Relaxed structures: Pb3S2Se

One point defect at a time was put into Pb3S2Se: S vacancy (site 1 of 3); Se-on-S antisite (site 3 of 3); Se-on-Pb antisite (next to 5 S and 1 Se). The perfect cell has 36 atoms. Its lattice was held, and the atoms relaxed.

Pb3S2Se (P-1), relaxed in r2SCAN:
{"group": "P-1", "cell": {"a": 4.273, "b": 8.545, "c": 9.554, "alpha": 77.07, "beta": 77.08, "gamma": 90.0}, "sites": [["Pb", "2i", 0.0017, 0.2521, 0.9964], ["Pb", "2i", 0.3338, 0.4234, 0.3322], ["Pb", "2i", 0.3363, 0.9111, 0.3277], ["S", "1d", 0.5, 0, 0], ["S", "1e", 0.5, 0.5, 0], ["S", "2i", 0.1676, 0.3344, 0.6647], ["Se", "2i", 0.166, 0.8331, 0.6681]]}

Pb3S2Se (P-1), relaxed in PBEsol:
{"group": "P-1", "cell": {"a": 4.221, "b": 8.443, "c": 9.439, "alpha": 102.94, "beta": 102.92, "gamma": 90.0}, "sites": [["Pb", "2i", 0.0021, 0.252, 0.0042], ["Pb", "2i", 0.334, 0.4236, 0.6679], ["Pb", "2i", 0.3359, 0.9108, 0.6722], ["S", "1d", 0.5, 0, 0], ["S", "1e", 0.5, 0.5, 0], ["S", "2i", 0.1678, 0.3344, 0.3356], ["Se", "2i", 0.1661, 0.8332, 0.3322]]}

A neutral S vacancy (site 1 of 3) in Pb3S2Se (P-1), 36-atom cell, relaxed in r2SCAN:
{"group": "P-1", "cell": {"a": 9.554, "b": 11.303, "c": 11.304, "alpha": 64.63, "beta": 85.16, "gamma": 65.01}, "sites": [["Pb", "2i", 0.0506, 0.5257, 0.8072], ["Pb", "2i", 0.0607, 0.0268, 0.3009], ["Pb", "2i", 0.1656, 0.5799, 0.4143], ["Pb", "2i", 0.1735, 0.0836, 0.9206], ["Pb", "2i", 0.2711, 0.6396, 0.0326], ["Pb", "2i", 0.2818, 0.142, 0.5251], ["Pb", "2i", 0.3878, 0.1837, 0.1356], ["Pb", "2i", 0.3955, 0.6939, 0.6354], ["Pb", "2i", 0.4977, 0.7529, 0.2511], ["S", "1h", 0.5, 0.5, 0.5], ["S", "2i", 0.0564, 0.2783, 0.0565], ["S", "2i", 0.1653, 0.8346, 0.164], ["S", "2i", 0.1674, 0.3337, 0.6663], ["S", "2i", 0.2791, 0.3854, 0.2757], ["S", "2i", 0.3869, 0.9451, 0.3898], ["Se", "2i", 0.0558, 0.7767, 0.555], ["Se", "2i", 0.2792, 0.8906, 0.7799], ["Se", "2i", 0.3909, 0.4406, 0.889]]}

A neutral S vacancy (site 1 of 3) in Pb3S2Se (P-1), 36-atom cell, relaxed in PBEsol:
{"group": "P-1", "cell": {"a": 9.439, "b": 11.166, "c": 11.168, "alpha": 64.63, "beta": 85.16, "gamma": 65.01}, "sites": [["Pb", "2i", 0.051, 0.5254, 0.8071], ["Pb", "2i", 0.0604, 0.0272, 0.3008], ["Pb", "2i", 0.1658, 0.58, 0.4133], ["Pb", "2i", 0.1728, 0.0846, 0.9205], ["Pb", "2i", 0.2709, 0.6393, 0.0323], ["Pb", "2i", 0.2821, 0.1421, 0.5253], ["Pb", "2i", 0.3874, 0.1838, 0.1361], ["Pb", "2i", 0.3953, 0.694, 0.6356], ["Pb", "2i", 0.4972, 0.753, 0.2519], ["S", "1h", 0.5, 0.5, 0.5], ["S", "2i", 0.0561, 0.2788, 0.0565], ["S", "2i", 0.164, 0.8348, 0.164], ["S", "2i", 0.1677, 0.3333, 0.6667], ["S", "2i", 0.2799, 0.3842, 0.2747], ["S", "2i", 0.3867, 0.9453, 0.3899], ["Se", "2i", 0.056, 0.7767, 0.5547], ["Se", "2i", 0.2791, 0.8905, 0.7797], ["Se", "2i", 0.3908, 0.4411, 0.8891]]}

A neutral Se-on-S antisite (site 3 of 3) in Pb3S2Se (P-1), 36-atom cell, relaxed in r2SCAN:
{"group": "P-1", "cell": {"a": 9.554, "b": 11.303, "c": 11.304, "alpha": 64.63, "beta": 85.16, "gamma": 65.01}, "sites": [["Pb", "2i", 0.0002, 0.2434, 0.2529], ["Pb", "2i", 0.1069, 0.3022, 0.8632], ["Pb", "2i", 0.1158, 0.8076, 0.3593], ["Pb", "2i", 0.2179, 0.8577, 0.974], ["Pb", "2i", 0.2285, 0.3605, 0.4669], ["Pb", "2i", 0.3351, 0.9136, 0.5817], ["Pb", "2i", 0.3382, 0.4172, 0.0863], ["Pb", "2i", 0.4373, 0.9737, 0.1988], ["Pb", "2i", 0.4476, 0.4745, 0.6924], ["S", "1b", 0, 0, 0.5], ["S", "2i", 0.1118, 0.0536, 0.1103], ["S", "2i", 0.222, 0.6127, 0.2231], ["S", "2i", 0.3305, 0.6678, 0.8324], ["S", "2i", 0.3348, 0.1665, 0.3335], ["S", "2i", 0.4453, 0.72, 0.4431], ["Se", "1c", 0, 0.5, 0], ["Se", "2i", 0.1105, 0.5562, 0.6113], ["Se", "2i", 0.2239, 0.1083, 0.7201], ["Se", "2i", 0.4445, 0.2227, 0.945]]}

A neutral Se-on-S antisite (site 3 of 3) in Pb3S2Se (P-1), 36-atom cell, relaxed in PBEsol:
{"group": "P-1", "cell": {"a": 9.439, "b": 11.166, "c": 11.168, "alpha": 64.63, "beta": 85.16, "gamma": 65.01}, "sites": [["Pb", "2i", 0.0013, 0.2429, 0.2527], ["Pb", "2i", 0.1068, 0.3019, 0.8631], ["Pb", "2i", 0.1157, 0.8077, 0.3594], ["Pb", "2i", 0.2179, 0.8577, 0.974], ["Pb", "2i", 0.2287, 0.3607, 0.467], ["Pb", "2i", 0.3353, 0.9131, 0.5811], ["Pb", "2i", 0.3382, 0.4176, 0.0865], ["Pb", "2i", 0.4373, 0.9734, 0.1989], ["Pb", "2i", 0.4475, 0.4749, 0.6926], ["S", "1b", 0, 0, 0.5], ["S", "2i", 0.112, 0.0534, 0.1103], ["S", "2i", 0.222, 0.6128, 0.2232], ["S", "2i", 0.3303, 0.6677, 0.8325], ["S", "2i", 0.3346, 0.1665, 0.3336], ["S", "2i", 0.4454, 0.7198, 0.443], ["Se", "1c", 0, 0.5, 0], ["Se", "2i", 0.1104, 0.5561, 0.6114], ["Se", "2i", 0.224, 0.1083, 0.72], ["Se", "2i", 0.4444, 0.2225, 0.945]]}

A neutral Se-on-Pb antisite (next to 5 S and 1 Se) in Pb3S2Se (P-1), 36-atom cell, spin-polarized, relaxed in r2SCAN:
36
Lattice="-1.9611 4.2729 8.3171 -7.3507 2.1365 -8.3163 -9.3118 -6.4094 0.0008" pbc="T T T"
Pb -13.722 -2.143 -7.575
Pb -7.815 2.092 -6.16
S -14.265 -4.288 -5.564
Pb -11.161 0.02 -4.757
S -8.322 -0.167 -4.311
Pb -14.656 -2.07 -3.565
Pb -5.347 -0.07 -3.562
S -11.844 -2.128 -2.802
S -11.829 2.141 -2.797
Pb -8.825 -2.115 -2.1
Se -8.474 2.134 -2.001
Se -5.924 -2.128 -1.375
Se -15.225 -0.004 -1.403
Se -6.213 2.136 -1.445
Pb -12.103 0.015 -0.751
Pb -12.085 -4.273 -0.703
S -9.453 -4.262 -0.043
S -9.339 -0.167 0.045
S -9.368 4.455 0.133
Pb -6.438 -0.077 0.795
Pb -6.459 4.344 0.791
Se -12.811 -2.133 1.365
Se -3.495 0.004 1.366
Se -12.811 2.137 1.368
Pb -9.81 -2.109 2.114
Pb -9.732 2.136 2.073
S -6.886 -2.15 2.775
S -6.9 2.17 2.793
Pb -13.154 -0.007 3.533
Pb -3.817 2.117 3.561
S -10.3 -4.114 4.111
S -10.351 0.007 4.123
Pb -7.25 0.002 4.836
S -4.489 4.268 5.522
Pb -10.785 -2.164 6.221
Pb -4.745 2.121 7.577

A neutral Se-on-Pb antisite (next to 5 S and 1 Se) in Pb3S2Se (P-1), 36-atom cell, spin-polarized, relaxed in PBEsol:
36
Lattice="-1.9379 4.2211 8.2174 -7.2616 2.1105 -8.216 -9.1996 -6.3316 0.0013" pbc="T T T"
Pb -13.581 -2.118 -7.484
Pb -7.73 2.081 -6.079
S -14.05 -4.22 -5.474
Pb -11.04 0.017 -4.7
S -8.196 -0.171 -4.257
Pb -14.515 -2.071 -3.514
Pb -5.328 -0.044 -3.511
S -11.688 -2.115 -2.759
S -11.603 2.115 -2.74
Pb -8.722 -2.09 -2.093
Se -8.538 2.111 -2.018
Se -6.221 2.111 -1.454
Se -5.823 -2.106 -1.36
Se -15.025 -0.001 -1.37
Pb -11.955 -4.218 -0.7
Pb -11.967 0.014 -0.744
S -9.304 -4.216 -0.026
S -9.201 -0.11 -0.001
S -9.236 4.401 0.147
Pb -6.379 -0.047 0.766
Pb -6.397 4.263 0.759
Se -12.646 -2.106 1.354
Se -3.44 0.005 1.356
Se -12.636 2.112 1.358
Pb -9.617 2.107 2.025
Pb -9.668 -2.092 2.086
S -6.763 -2.12 2.75
S -6.778 2.12 2.757
Pb -13.01 -0.009 3.493
Pb -3.795 2.095 3.516
S -10.167 -4.117 4.112
S -10.162 0.004 4.095
Pb -7.183 0.002 4.766
S -4.429 4.229 5.465
Pb -10.667 -2.137 6.154
Pb -4.695 2.096 7.484
